Relaxed structures from a DFT study of Li on Be's site in BeO (P63mc)

They can include metastable forms and reference structures, such as a clean host or a free molecule. Learned potentials proposed many of the starting structures, and made any amorphous part.

A periodic cell (Be51LiO52, charge -1), relaxed in r2SCAN:
104
Lattice="6.7271 6.991 0 -2.6908 9.3213 0 4.0363 2.3303 8.741" pbc="T T T"
O 0 6.213 1.647
O 2.693 6.217 1.649
O -1.346 8.543 1.649
O 1.341 8.546 1.646
O 4.032 8.546 1.65
O 1.347 3.885 1.651
O 4.034 3.88 1.651
O 5.376 6.212 1.651
O 0.002 10.874 1.652
O 2.694 10.877 1.652
O 5.381 10.879 1.651
O 4.032 13.208 1.651
O 6.726 8.546 1.803
Be 2.685 3.103 2.183
Be 1.346 5.433 2.177
Be 4.038 5.436 2.184
Be -0.006 7.77 2.178
Be 2.692 7.772 2.178
Be 5.395 7.777 2.191
Be -1.362 10.106 2.193
Be 1.342 10.1 2.179
Be 4.044 10.095 2.177
Be 6.727 10.082 2.193
Be 2.688 12.429 2.187
Be 5.381 12.426 2.179
Be 4.034 14.767 2.177
O 2.69 3.105 3.84
O 1.346 5.44 3.828
O 4.032 5.432 3.837
O 0 7.764 3.833
O 2.689 7.771 3.831
O 1.35 10.095 3.83
O 4.041 10.096 3.833
O 2.688 12.428 3.839
O 5.382 12.43 3.832
O 4.036 14.761 3.83
O 5.364 7.761 3.858
O 8.085 7.758 3.858
O 6.725 10.116 3.86
Be 1.342 3.888 4.373
Be 4.032 3.882 4.392
Be 2.688 6.217 4.367
Be 5.379 6.214 4.373
Be 1.344 8.544 4.367
Be 4.034 8.542 4.376
Be 6.725 8.545 4.356
Be 0.001 10.869 4.372
Be 2.694 10.871 4.367
Be 5.381 10.878 4.376
Be 4.037 13.209 4.365
Be 6.729 13.204 4.368
Be 5.382 15.534 4.373
O 4.036 3.883 6.042
O 2.682 6.223 6.004
O 5.394 6.217 6.009
O 1.34 8.546 6.016
O 4.034 8.542 6.025
O 6.73 8.55 6.019
O 9.418 8.534 6.008
O 2.688 10.862 6.003
O 5.373 10.879 6.024
O 8.064 10.886 6.01
O 4.046 13.21 6.002
O 6.727 13.206 6.017
O 5.381 15.529 6.021
Be 2.673 3.098 6.578
Be 4.038 5.457 6.576
Be 2.686 7.769 6.557
Be 5.387 7.767 6.555
Be 8.072 7.765 6.555
Be 1.342 10.104 6.554
Be 4.03 10.096 6.56
Be 6.726 10.103 6.556
Be 2.707 12.418 6.574
Be 5.381 12.432 6.559
Be 8.078 12.429 6.554
Be 4.032 14.753 6.556
Be 6.726 14.758 6.554
O 6.725 5.426 8.202
O 4.035 5.598 8.156
O 8.054 7.735 8.204
O 2.671 7.797 8.204
O 5.397 7.788 8.204
O 9.278 10.018 8.157
O 4.044 10.074 8.204
O 6.702 10.101 8.204
O 2.829 12.347 8.153
O 5.416 12.43 8.206
O 8.08 12.433 8.201
O 6.727 14.758 8.203
O 8.065 17.095 8.201
Li 4.036 3.884 8.726
Be 5.368 6.221 8.727
Be 4.038 8.539 8.732
Be 6.729 8.55 8.733
Be 9.395 8.551 8.727
Be 2.702 10.882 8.726
Be 5.375 10.874 8.731
Be 8.071 10.861 8.726
Be 4.037 13.183 8.729
Be 6.743 13.203 8.739
Be 9.433 13.219 8.728
Be 5.37 15.522 8.737
Be 8.065 15.551 8.738

A periodic cell (Be51LiO52, charge +1, net moment 2 μB), relaxed in r2SCAN with forces of up to 0.12 eV/Å left:
104
Lattice="6.7271 6.991 0 -2.6908 9.3213 0 4.0363 2.3303 8.741" pbc="T T T"
Be 1.359 3.887 0.007
Be -0.002 6.204 0.005
Be 2.699 6.214 0.007
Be 5.368 6.198 0.007
Be -1.339 8.535 0.004
Be 1.338 8.548 0.004
Be 4.017 8.543 0.006
Be 0.024 10.858 0.001
Be 2.705 10.878 0.003
Be 5.378 10.892 0.004
Be 1.347 13.188 0.005
Be 4.025 13.213 0.005
O 4.035 3.88 1.65
O -0.002 6.213 1.646
O 2.692 6.215 1.649
O -1.346 8.543 1.648
O 1.341 8.545 1.647
O 4.03 8.546 1.65
O 0.003 10.874 1.65
O 2.695 10.878 1.649
O 5.379 10.88 1.649
O 4.031 13.209 1.649
O 1.346 3.884 1.651
O 5.375 6.213 1.652
O 6.72 8.545 1.812
Be 2.692 3.105 2.186
Be 1.345 5.44 2.184
Be 4.032 5.432 2.189
Be -0.001 7.767 2.187
Be 2.685 7.77 2.187
Be 5.369 7.765 2.201
Be -1.337 10.094 2.19
Be 1.35 10.098 2.184
Be 4.037 10.098 2.187
Be 6.724 10.109 2.195
Be 2.69 12.429 2.19
Be 5.378 12.433 2.187
Be 4.035 14.762 2.185
O 2.693 3.107 3.838
O 1.346 5.44 3.828
O 4.035 5.431 3.839
O -0.001 7.766 3.832
O 2.687 7.77 3.832
O 1.347 10.097 3.829
O 4.038 10.097 3.833
O 2.689 12.43 3.838
O 5.381 12.43 3.83
O 4.036 14.761 3.829
O 5.367 7.761 3.858
O 8.081 7.762 3.852
O 6.725 10.11 3.856
Be 1.351 3.892 4.363
Be 4.039 3.88 4.379
Be 2.689 6.216 4.361
Be 5.384 6.206 4.367
Be 1.343 8.543 4.366
Be 4.028 8.544 4.373
Be 6.726 8.543 4.362
Be 0.01 10.874 4.363
Be 2.692 10.872 4.362
Be 5.377 10.881 4.372
Be 4.041 13.208 4.362
Be 6.727 13.204 4.365
Be 5.383 15.526 4.369
O 4.035 3.885 6.048
O 2.68 6.223 6.005
O 5.391 6.218 6.01
O 1.341 8.548 6.016
O 4.032 8.543 6.022
O 6.727 8.548 6.018
O 9.416 8.536 6.01
O 2.689 10.864 6.003
O 5.374 10.879 6.021
O 8.061 10.883 6.009
O 4.048 13.212 6.002
O 6.728 13.21 6.015
O 5.382 15.534 6.02
Be 2.669 3.1 6.548
Be 4.034 5.466 6.547
Be 5.38 7.772 6.546
Be 8.067 7.765 6.55
Be 6.717 10.101 6.548
Be 8.069 12.435 6.55
Be 4.038 14.756 6.549
Be 2.685 7.774 6.551
Be 1.347 10.099 6.551
Be 4.033 10.097 6.552
Be 2.721 12.418 6.553
Be 5.386 12.432 6.553
Be 6.728 14.759 6.554
O 2.837 12.348 8.148
O 6.725 5.431 8.201
O 4.036 5.611 8.152
O 8.055 7.744 8.202
O 2.676 7.793 8.203
O 5.387 7.784 8.2
O 9.261 10.014 8.154
O 4.042 10.081 8.202
O 6.699 10.093 8.2
O 5.414 12.428 8.204
O 8.078 12.428 8.203
O 6.727 14.76 8.206
O 8.066 17.096 8.203
Li 4.047 3.871 8.711

A periodic cell (Be51LiO52, net moment 1 μB), relaxed in r2SCAN with forces of up to 0.13 eV/Å left:
104
Lattice="6.7271 6.991 0 -2.6908 9.3213 0 4.0363 2.3303 8.741" pbc="T T T"
Be 1.349 3.883 0
Be 0 6.208 0
Be 2.696 6.214 0.003
Be 5.373 6.207 0.005
Be 1.339 8.546 -0.001
Be 4.022 8.54 0.002
Be 2.706 10.876 0.001
Be 1.344 13.19 0.003
Be 4.029 13.217 0.002
O 0 6.211 1.647
O 1.343 8.545 1.648
O 5.38 10.877 1.649
O 1.347 3.882 1.65
O 4.034 3.881 1.65
O 2.692 6.214 1.65
O 5.376 6.212 1.653
O -1.345 8.542 1.65
O 4.031 8.546 1.651
O 0.002 10.873 1.651
O 2.694 10.877 1.651
O 4.033 13.208 1.651
O 6.723 8.539 1.801
Be 2.688 3.103 2.185
Be 1.344 5.435 2.182
Be 4.035 5.434 2.188
Be -0.003 7.768 2.182
Be 2.689 7.77 2.184
Be 5.382 7.772 2.201
Be -1.351 10.1 2.194
Be 1.345 10.099 2.182
Be 4.039 10.098 2.184
Be 6.724 10.093 2.193
Be 2.689 12.429 2.187
Be 5.38 12.428 2.182
Be 4.035 14.764 2.183
O 2.691 3.106 3.839
O 1.344 5.439 3.827
O 4.033 5.431 3.839
O 0 7.766 3.832
O 2.687 7.769 3.832
O 1.348 10.097 3.83
O 4.038 10.096 3.834
O 2.689 12.429 3.837
O 5.381 12.43 3.83
O 4.037 14.761 3.83
O 5.365 7.76 3.859
O 8.084 7.759 3.856
O 6.724 10.111 3.854
Be 1.345 3.889 4.367
Be 4.036 3.88 4.383
Be 2.687 6.216 4.362
Be 5.381 6.21 4.369
Be 1.343 8.545 4.366
Be 4.031 8.543 4.373
Be 6.726 8.543 4.358
Be 0.005 10.872 4.367
Be 2.692 10.873 4.364
Be 5.378 10.879 4.372
Be 4.038 13.209 4.363
Be 6.726 13.205 4.365
Be 5.383 15.532 4.371
O 4.034 3.885 6.045
O 2.679 6.224 6.003
O 5.391 6.218 6.009
O 1.34 8.549 6.016
O 4.032 8.544 6.022
O 6.727 8.547 6.019
O 9.417 8.538 6.011
O 2.689 10.865 6.005
O 5.374 10.879 6.021
O 8.061 10.884 6.008
O 4.047 13.213 6.002
O 6.727 13.209 6.015
O 5.382 15.534 6.021
Be 5.381 7.77 6.549
Be 6.72 10.101 6.549
Be 8.071 12.433 6.548
Be 2.668 3.105 6.556
Be 4.032 5.465 6.554
Be 2.684 7.774 6.553
Be 8.069 7.767 6.551
Be 1.344 10.103 6.554
Be 4.032 10.098 6.556
Be 2.714 12.421 6.564
Be 5.383 12.432 6.554
Be 4.035 14.756 6.551
Be 6.726 14.759 6.554
O 4.032 5.605 8.147
O 6.727 5.43 8.202
O 8.057 7.745 8.204
O 2.675 7.794 8.202
O 5.39 7.78 8.202
O 9.265 10.019 8.155
O 4.046 10.077 8.203
O 6.7 10.093 8.201
O 2.835 12.351 8.152
O 5.418 12.429 8.204
O 8.079 12.429 8.2
O 6.728 14.759 8.205
O 8.068 17.097 8.204
Li 4.053 3.876 8.721
Be 2.705 10.875 8.738
Be 4.055 13.183 8.736
Be 9.42 13.221 8.738

A periodic cell (Be111LiO112, charge -1), relaxed in r2SCAN:
224
Lattice="-1.3454 11.6517 -4.3705 -9.4179 6.991 4.3705 9.4179 -2.3303 8.741" pbc="T T T"
O -1.346 8.545 -2.722
O -2.694 10.871 -2.718
O 0.002 10.871 -2.718
O -4.041 13.204 -2.718
Be -1.346 10.107 -2.195
Be -2.674 12.438 -2.18
O -0.001 3.27 -0.585
O -1.363 5.472 -0.536
O -2.696 7.777 -0.536
O 0.001 7.777 -0.536
O -4.039 10.098 -0.535
O -1.346 10.101 -0.534
O 1.348 10.097 -0.535
O -5.383 12.426 -0.535
O -2.706 12.419 -0.508
O -6.721 14.75 -0.536
Li 0 1.554 -0.021
Be -1.328 3.896 -0.014
Be -2.695 6.223 -0.002
Be 0 6.218 -0.008
Be -4.039 8.548 -0.003
Be -1.346 8.549 -0.005
Be 1.348 8.547 -0.004
Be -5.382 10.874 -0.002
Be -2.693 10.875 0.001
Be 0.002 10.875 0.001
Be -6.725 13.201 -0.002
Be -4.037 13.203 0.002
Be -8.067 15.527 -0.002
O -4.036 3.883 1.649
O -5.381 6.213 1.65
O 0.001 6.216 1.648
O -4.032 8.546 1.648
O -1.344 8.545 1.649
O 1.346 8.545 1.649
O 4.036 8.545 1.65
O -6.713 8.55 1.635
O -8.06 10.884 1.635
O -5.377 10.877 1.649
O 2.685 10.877 1.647
O -9.418 13.206 1.649
O -6.723 13.209 1.648
O -5.381 15.536 1.648
O -1.347 3.887 1.653
O 1.347 3.886 1.653
O -2.693 6.217 1.652
O 2.694 6.216 1.652
O -2.691 10.872 1.655
O -0.002 10.872 1.655
O -4.038 13.207 1.655
O -1.346 13.204 1.651
O -8.071 15.532 1.651
O 0 1.552 1.802
Be 1.328 0.786 2.191
Be -2.682 3.102 2.176
Be 0 3.086 2.191
Be 2.682 3.101 2.175
Be -4.036 5.435 2.183
Be -1.344 5.431 2.179
Be 1.345 5.431 2.179
Be 4.035 5.433 2.183
Be -5.38 7.769 2.187
Be -2.689 7.768 2.183
Be 0.001 7.766 2.181
Be 2.692 7.768 2.184
Be -6.73 10.096 2.184
Be -4.037 10.098 2.185
Be -1.346 10.097 2.185
Be 1.344 10.098 2.184
Be 4.034 10.101 2.187
Be -8.07 12.43 2.187
Be -5.382 12.428 2.186
Be -2.69 12.429 2.18
Be -0.002 12.429 2.181
Be -9.419 14.76 2.183
Be -6.726 14.76 2.184
Be -4.037 14.76 2.185
Be -8.077 17.092 2.18
O 4.039 0.776 3.835
O -2.688 3.105 3.837
O 2.688 3.103 3.837
O 5.381 3.106 3.835
O -6.706 5.404 3.834
O -4.029 5.433 3.835
O -1.345 5.439 3.836
O 1.346 5.439 3.836
O 4.031 5.427 3.835
O -7.932 7.685 3.786
O 5.361 7.735 3.834
O -5.344 7.765 3.834
O -2.68 7.768 3.835
O 0.001 7.767 3.834
O 2.684 7.764 3.835
O -6.726 10.099 3.831
O -4.034 10.1 3.836
O -1.347 10.098 3.837
O 1.335 10.098 3.836
O 3.998 10.096 3.834
O -5.379 12.43 3.836
O -2.69 12.429 3.834
O -0.001 12.428 3.834
O -8.055 12.463 3.834
O -6.72 14.768 3.835
O -4.037 14.758 3.834
O 1.36 0.767 3.863
O 0 3.123 3.864
Be 4.036 -0.776 4.367
Be 2.691 1.55 4.372
Be 0 1.553 4.355
Be 5.382 1.552 4.369
Be -4.032 3.88 4.366
Be -1.344 3.885 4.372
Be 1.344 3.885 4.373
Be 4.031 3.878 4.367
Be -8.054 6.223 4.357
Be -5.379 6.212 4.363
Be -2.688 6.213 4.367
Be 0 6.212 4.367
Be 2.689 6.212 4.367
Be 5.376 6.206 4.368
Be -6.726 8.523 4.357
Be -4.028 8.544 4.368
Be -1.341 8.544 4.369
Be 1.344 8.544 4.368
Be 4.035 8.543 4.363
Be 6.709 8.553 4.357
Be -8.09 10.886 4.357
Be -5.39 10.87 4.366
Be -2.693 10.876 4.368
Be -0.003 10.876 4.369
Be 2.683 10.874 4.369
Be 5.381 10.854 4.357
Be -6.723 13.214 4.37
Be -4.036 13.204 4.369
Be -1.345 13.207 4.369
Be -5.378 15.54 4.371
O 6.713 -0.77 6.006
O 2.692 1.554 6.026
O 5.377 1.556 6.019
O -1.348 3.887 6.026
O 1.349 3.886 6.026
O 4.036 3.883 6.019
O 6.722 3.888 6.017
O -5.38 6.213 6.018
O -2.689 6.214 6.019
O 0.001 6.214 6.02
O 2.69 6.213 6.019
O 5.379 6.21 6.021
O -6.723 8.542 6.023
O -4.032 8.546 6.021
O -1.343 8.545 6.02
O 1.344 8.544 6.019
O 4.035 8.544 6.017
O -5.382 10.872 6.019
O -2.692 10.873 6.019
O -0.001 10.874 6.019
O 2.687 10.874 6.021
O -4.038 13.199 6.018
O -1.346 13.199 6.019
O 1.347 13.198 6.018
O -2.692 15.519 6.006
Be 5.386 7.771 6.55
Be 4.037 0.777 6.556
Be 6.73 0.776 6.555
Be 0 3.105 6.55
Be 2.692 3.107 6.556
Be 5.382 3.107 6.555
Be 8.069 3.109 6.558
Be -4.037 5.438 6.552
Be -1.344 5.439 6.56
Be 1.345 5.438 6.56
Be 4.036 5.436 6.554
Be 6.727 5.44 6.553
Be -5.387 7.77 6.55
Be -2.691 7.768 6.553
Be 0.001 7.765 6.559
Be 2.693 7.768 6.551
Be -4.039 10.097 6.553
Be -1.346 10.099 6.554
Be 1.345 10.098 6.554
Be 4.041 10.099 6.55
Be -2.691 12.428 6.554
Be 0 12.428 6.555
Be 2.694 12.426 6.554
Be -4.035 14.755 6.558
Be -1.345 14.761 6.555
O 7.932 -1.635 8.156
O 4.033 0.778 8.206
O 6.725 0.778 8.202
O 0 3.104 8.198
O 2.691 3.106 8.204
O 5.378 3.109 8.206
O -4.036 5.439 8.202
O -1.344 5.439 8.208
O 1.344 5.438 8.208
O 4.036 5.435 8.203
O -2.692 7.769 8.199
O 0.001 7.766 8.207
O 2.693 7.768 8.198
O -1.345 10.098 8.202
O 1.344 10.098 8.203
O -2.691 12.424 8.204
O 0 12.424 8.205
O -1.345 14.756 8.201
Be 5.39 1.549 8.737
Be 2.691 1.554 8.74
Be -1.344 3.882 8.741
Be 1.343 3.882 8.742
Be 4.035 3.883 8.741
Be -2.691 6.216 8.741
Be 2.692 6.216 8.741
Be -1.347 8.544 8.742
Be 1.348 8.544 8.741
Be -2.69 10.875 8.739
Be -0.001 10.874 8.741
Be -1.345 13.213 8.736
Be 0 6.214 8.767
O 1.347 3.867 10.376
O 0 6.214 10.414
O -1.358 8.554 10.376
Be 2.69 3.103 10.929
Be -1.363 5.427 10.95
Be 1.363 5.426 10.95
Be 0 7.788 10.95

A periodic cell (Be51LiO52, charge -1), relaxed in HSE06:
104
Lattice="6.7271 6.991 0 -2.6908 9.3213 0 4.0363 2.3303 8.741" pbc="T T T"
O -0.001 6.212 1.649
O 1.346 3.886 1.653
O 4.033 3.881 1.652
O 2.691 6.216 1.651
O 5.376 6.213 1.654
O -1.346 8.543 1.652
O 1.344 8.543 1.652
O 4.034 8.547 1.651
O 0.002 10.873 1.654
O 2.696 10.877 1.651
O 5.381 10.879 1.651
O 4.032 13.209 1.651
O 6.726 8.544 1.804
Be 2.683 3.102 2.18
Be 1.345 5.433 2.179
Be 4.038 5.438 2.183
Be -0.005 7.769 2.177
Be 2.697 7.771 2.178
Be 5.396 7.778 2.195
Be -1.364 10.107 2.194
Be 1.343 10.1 2.175
Be 4.045 10.095 2.178
Be 6.726 10.079 2.193
Be 2.688 12.43 2.182
Be 5.38 12.424 2.177
Be 4.034 14.769 2.175
O 2.691 3.107 3.837
O 1.343 5.442 3.83
O 4.035 5.431 3.837
O 0 7.766 3.832
O 2.685 7.769 3.832
O 1.345 10.096 3.826
O 4.036 10.099 3.835
O 2.69 12.429 3.833
O 5.378 12.432 3.83
O 4.037 14.759 3.829
O 5.367 7.759 3.862
O 8.088 7.756 3.859
O 6.725 10.115 3.86
Be 1.343 3.887 4.373
Be 4.034 3.881 4.392
Be 2.69 6.214 4.364
Be 5.381 6.213 4.374
Be 1.343 8.546 4.366
Be 4.034 8.542 4.37
Be 6.729 8.545 4.357
Be 0 10.873 4.375
Be 2.688 10.873 4.367
Be 5.381 10.878 4.372
Be 4.035 13.209 4.369
Be 6.725 13.205 4.365
Be 5.381 15.534 4.374
O 4.036 3.885 6.041
O 2.678 6.226 6
O 5.392 6.218 6.01
O 1.341 8.543 6.014
O 4.032 8.544 6.018
O 6.727 8.546 6.019
O 9.419 8.532 6.011
O 2.691 10.859 6.003
O 5.375 10.878 6.02
O 8.062 10.886 6.009
O 4.048 13.209 6.005
O 6.73 13.209 6.013
O 5.384 15.529 6.022
Be 2.672 3.097 6.577
Be 4.034 5.46 6.576
Be 2.687 7.77 6.561
Be 5.383 7.768 6.558
Be 8.07 7.765 6.556
Be 1.344 10.102 6.556
Be 4.033 10.096 6.561
Be 6.725 10.1 6.556
Be 2.708 12.416 6.574
Be 5.385 12.431 6.557
Be 8.078 12.429 6.557
Be 4.033 14.754 6.556
Be 6.727 14.758 6.559
O 6.722 5.426 8.202
O 4.036 5.594 8.154
O 8.055 7.736 8.204
O 2.671 7.798 8.206
O 5.397 7.789 8.205
O 9.28 10.019 8.155
O 4.047 10.075 8.205
O 6.699 10.1 8.203
O 2.829 12.349 8.153
O 5.417 12.429 8.203
O 8.083 12.43 8.203
O 6.726 14.759 8.209
O 8.066 17.097 8.203
Li 4.036 3.883 8.724
Be 5.364 6.223 8.727
Be 4.039 8.541 8.733
Be 6.729 8.549 8.734
Be 9.393 8.555 8.727
Be 2.707 10.885 8.726
Be 5.376 10.875 8.735
Be 8.071 10.855 8.726
Be 4.039 13.181 8.728
Be 6.744 13.201 8.736
Be 9.438 13.219 8.726
Be 5.367 15.523 8.738
Be 8.066 15.552 8.737

A periodic cell (Be51LiO52, net moment 1 μB), relaxed in HSE06:
104
Lattice="6.7271 6.991 0 -2.6908 9.3213 0 4.0363 2.3303 8.741" pbc="T T T"
Li 0.003 1.449 0.008
Be 1.442 3.91 0.047
Be -0.003 6.211 0.005
Be 2.689 10.867 0
Be 5.292 10.918 0.04
Be 4.015 13.225 0
O 4.038 3.877 1.649
O -0.002 6.209 1.648
O 2.691 6.208 1.646
O 5.379 6.214 1.647
O -1.347 8.546 1.645
O 1.34 8.541 1.646
O 4.029 8.542 1.648
O 2.692 10.873 1.649
O 4.034 13.205 1.645
O 1.355 3.88 1.656
O 0.004 10.872 1.651
O 5.375 10.876 1.652
O 6.727 8.559 1.788
Be 2.7 3.093 2.194
Be 1.344 5.439 2.186
Be 4.042 5.433 2.179
Be -0.007 7.772 2.179
Be 2.689 7.768 2.175
Be 5.39 7.778 2.192
Be -1.356 10.106 2.197
Be 1.341 10.094 2.182
Be 4.029 10.087 2.187
Be 6.726 10.083 2.214
Be 2.691 12.425 2.186
Be 5.378 12.433 2.189
Be 4.037 14.767 2.174
O 2.69 3.102 3.842
O 1.343 5.437 3.826
O 4.034 5.43 3.837
O -0.001 7.763 3.831
O 2.687 7.766 3.826
O 1.348 10.092 3.83
O 4.038 10.092 3.832
O 2.689 12.425 3.836
O 5.382 12.427 3.83
O 4.038 14.758 3.826
O 5.369 7.762 3.852
O 8.08 7.759 3.856
O 6.724 10.112 3.857
Be 2.682 6.217 4.343
Be 5.388 6.215 4.346
Be 1.34 3.885 4.373
Be 4.034 3.872 4.368
Be 1.341 8.542 4.361
Be 4.032 8.54 4.367
Be 6.727 8.543 4.359
Be 0.001 10.864 4.372
Be 2.691 10.867 4.364
Be 5.377 10.876 4.376
Be 4.039 13.206 4.361
Be 6.725 13.204 4.365
Be 5.384 15.533 4.367
O 4.035 3.886 6.043
O 2.682 6.215 5.995
O 5.392 6.208 6
O 1.344 8.54 6.015
O 4.033 8.538 6.019
O 6.724 8.539 6.022
O 9.417 8.533 6.01
O 2.688 10.861 6.003
O 5.372 10.874 6.021
O 8.06 10.881 6.009
O 4.049 13.208 6
O 6.73 13.203 6.015
O 5.381 15.526 6.019
Be 4.035 5.446 6.436
Be 2.685 7.77 6.534
Be 5.383 7.764 6.53
Be 8.072 7.758 6.549
Be 1.343 10.099 6.549
Be 6.719 10.095 6.549
Be 8.066 12.421 6.545
Be 4.045 14.745 6.546
Be 6.727 14.754 6.549
Be 2.66 3.089 6.568
Be 4.031 10.094 6.552
Be 2.722 12.409 6.564
Be 5.385 12.426 6.553
O 4.039 5.692 8.127
O 2.832 12.355 8.147
O 6.732 5.424 8.205
O 8.053 7.735 8.202
O 2.682 7.772 8.197
O 5.376 7.753 8.196
O 9.277 10.027 8.152
O 4.044 10.062 8.201
O 6.693 10.083 8.2
O 5.415 12.42 8.202
O 8.077 12.424 8.202
O 6.731 14.752 8.203
O 8.071 17.091 8.198
Be 6.742 8.547 8.74
Be 9.394 8.545 8.727
Be 8.056 10.846 8.731
Be 2.71 10.875 8.726
Be 5.374 10.866 8.735
Be 4.053 13.17 8.733
Be 5.39 15.521 8.739

A periodic cell (Be51LiO52, charge +1, net moment 2 μB), relaxed in HSE06:
104
Lattice="6.7271 6.991 0 -2.6908 9.3213 0 4.0363 2.3303 8.741" pbc="T T T"
Be 1.452 3.911 0.042
Be -0.01 6.22 0.001
Be 2.713 6.219 0.002
Be 5.299 10.937 0.022
Be 1.357 13.187 0.002
Be 4.014 13.226 -0.001
O -0.001 6.207 1.645
O 2.688 6.209 1.644
O -1.342 8.542 1.65
O 1.341 8.541 1.647
O 4.025 8.543 1.649
O 5.382 10.876 1.646
O 4.032 13.209 1.648
O 1.351 3.875 1.654
O 4.036 3.875 1.655
O 5.372 6.211 1.652
O 0.011 10.868 1.658
O 2.699 10.874 1.653
O 6.719 8.544 1.899
Be 2.709 3.095 2.202
Be 1.347 5.45 2.188
Be 4.029 5.42 2.186
Be 5.287 7.717 2.213
Be 0.005 7.759 2.184
Be 2.675 7.768 2.182
Be -1.25 10.041 2.213
Be 1.362 10.091 2.187
Be 4.026 10.094 2.195
Be 6.725 10.198 2.23
Be 2.693 12.425 2.192
Be 5.373 12.447 2.191
Be 4.036 14.757 2.182
O 2.695 3.107 3.847
O 1.343 5.437 3.825
O 4.035 5.432 3.84
O -0.004 7.764 3.831
O 2.685 7.77 3.827
O 5.375 7.766 3.84
O 8.072 7.766 3.843
O 1.345 10.098 3.834
O 4.035 10.097 3.834
O 6.726 10.101 3.846
O 2.686 12.429 3.844
O 5.38 12.427 3.831
O 4.038 14.757 3.828
Be 1.359 3.895 4.378
Be 4.04 3.88 4.384
Be 2.681 6.221 4.35
Be 5.389 6.2 4.354
Be 1.338 8.546 4.366
Be 6.725 8.542 4.386
Be 4.018 8.551 4.37
Be 0.014 10.88 4.379
Be 2.688 10.874 4.373
Be 5.362 10.884 4.38
Be 4.037 13.203 4.369
Be 6.725 13.205 4.37
Be 5.381 15.515 4.376
O 2.678 6.226 5.996
O 5.393 6.217 5.996
O 4.033 8.541 6.011
O 6.723 8.544 6.017
O 9.412 8.54 6.017
O 1.342 8.551 6.014
O 2.689 10.868 6.012
O 5.375 10.874 6.016
O 8.056 10.882 6.012
O 4.05 13.209 6.009
O 6.729 13.208 6.016
O 5.382 15.534 6.018
O 4.034 3.895 6.072
Be 4.031 5.473 6.438
Be 2.679 7.782 6.533
Be 5.378 7.768 6.526
Be 8.064 12.432 6.543
Be 4.046 14.75 6.544
Be 2.657 3.098 6.564
Be 8.069 7.761 6.554
Be 1.343 10.103 6.554
Be 4.033 10.095 6.553
Be 6.715 10.099 6.553
Be 2.73 12.411 6.569
Be 5.391 12.428 6.553
Be 6.73 14.76 6.55
O 4.042 5.71 8.127
O 6.732 5.425 8.204
O 5.363 7.75 8.19
O 8.052 7.737 8.204
O 2.678 7.788 8.195
O 9.274 10.035 8.178
O 4.043 10.071 8.203
O 6.692 10.081 8.201
O 2.835 12.361 8.174
O 5.42 12.422 8.203
O 8.083 12.429 8.203
O 6.731 14.758 8.204
O 8.065 17.098 8.206
Li 4.057 3.846 8.612
Be 9.393 8.537 8.732
Be 2.709 10.868 8.724
Be 5.373 10.871 8.735
Be 8.041 10.859 8.73
Be 4.074 13.174 8.732
Be 6.73 13.205 8.74

A periodic cell (Be51LiO52, net moment 1 μB), relaxed in DD-RSH-CAM:
104
Lattice="6.7271 6.991 0 -2.6908 9.3213 0 4.0363 2.3303 8.741" pbc="T T T"
Li 0.13 1.626 0.029
Be 2.686 6.214 0.006
Be 2.693 10.892 0.001
Be 1.327 13.176 0.002
Be 4.046 13.203 0.001
Be 5.382 6.084 0.052
Be 3.929 8.621 0.052
O -0.002 6.213 1.647
O 1.346 8.544 1.646
O 1.339 3.88 1.65
O 4.034 3.881 1.652
O 2.693 6.218 1.653
O 5.382 6.205 1.655
O -1.341 8.537 1.652
O 4.029 8.555 1.653
O -0.002 10.869 1.651
O 2.693 10.882 1.652
O 5.375 10.883 1.653
O 4.034 13.209 1.65
O 6.709 8.534 1.8
Be 2.68 3.1 2.172
Be 1.339 5.432 2.175
Be 4.029 5.431 2.193
Be -0.001 7.765 2.185
Be 2.684 7.768 2.193
Be 5.391 7.775 2.218
Be -1.364 10.098 2.197
Be 1.342 10.099 2.179
Be 4.041 10.113 2.195
Be 6.716 10.082 2.197
Be 2.692 12.431 2.19
Be 5.383 12.429 2.187
Be 4.05 14.758 2.195
O 2.689 3.106 3.839
O 1.346 5.442 3.824
O 4.033 5.434 3.837
O 0.001 7.767 3.839
O 2.689 7.767 3.833
O 1.348 10.092 3.829
O 4.04 10.098 3.839
O 2.688 12.427 3.841
O 5.383 12.432 3.837
O 4.037 14.762 3.837
O 5.361 7.759 3.856
O 8.077 7.761 3.855
O 6.724 10.109 3.856
Be 1.333 3.895 4.347
Be 0 10.86 4.346
Be 4.041 3.887 4.367
Be 2.686 6.216 4.37
Be 5.38 6.215 4.377
Be 1.346 8.542 4.367
Be 4.032 8.543 4.379
Be 6.72 8.544 4.361
Be 2.692 10.868 4.367
Be 5.382 10.88 4.373
Be 4.039 13.208 4.366
Be 6.728 13.207 4.365
Be 5.383 15.535 4.371
O 4.031 3.879 6.043
O 2.681 6.225 6.008
O 5.39 6.216 6.01
O 1.339 8.548 6.019
O 4.036 8.542 6.024
O 6.731 8.549 6.022
O 9.417 8.538 6.001
O 2.693 10.859 6.007
O 5.383 10.877 6.026
O 8.069 10.884 6.003
O 4.049 13.207 6.005
O 6.73 13.211 6.02
O 5.38 15.535 6.023
Be 2.684 3.104 6.402
Be 8.065 7.76 6.538
Be 1.352 10.096 6.545
Be 6.721 10.099 6.539
Be 8.075 12.443 6.545
Be 4.036 5.474 6.571
Be 2.688 7.775 6.556
Be 5.386 7.766 6.554
Be 4.039 10.091 6.556
Be 2.725 12.408 6.566
Be 5.387 12.433 6.554
Be 4.03 14.753 6.552
Be 6.724 14.763 6.553
O 9.184 9.968 8.123
O 2.824 12.336 8.147
O 6.72 5.43 8.2
O 4.023 5.594 8.151
O 2.679 7.796 8.205
O 5.404 7.791 8.205
O 8.072 7.757 8.206
O 4.054 10.076 8.205
O 6.731 10.103 8.205
O 5.418 12.429 8.206
O 8.076 12.436 8.206
O 6.728 14.768 8.209
O 8.066 17.092 8.206
Be 5.363 6.233 8.724
Be 4.044 8.544 8.734
Be 2.721 10.876 8.733
Be 5.366 10.881 8.738
Be 4.044 13.178 8.726
Be 9.438 13.235 8.734
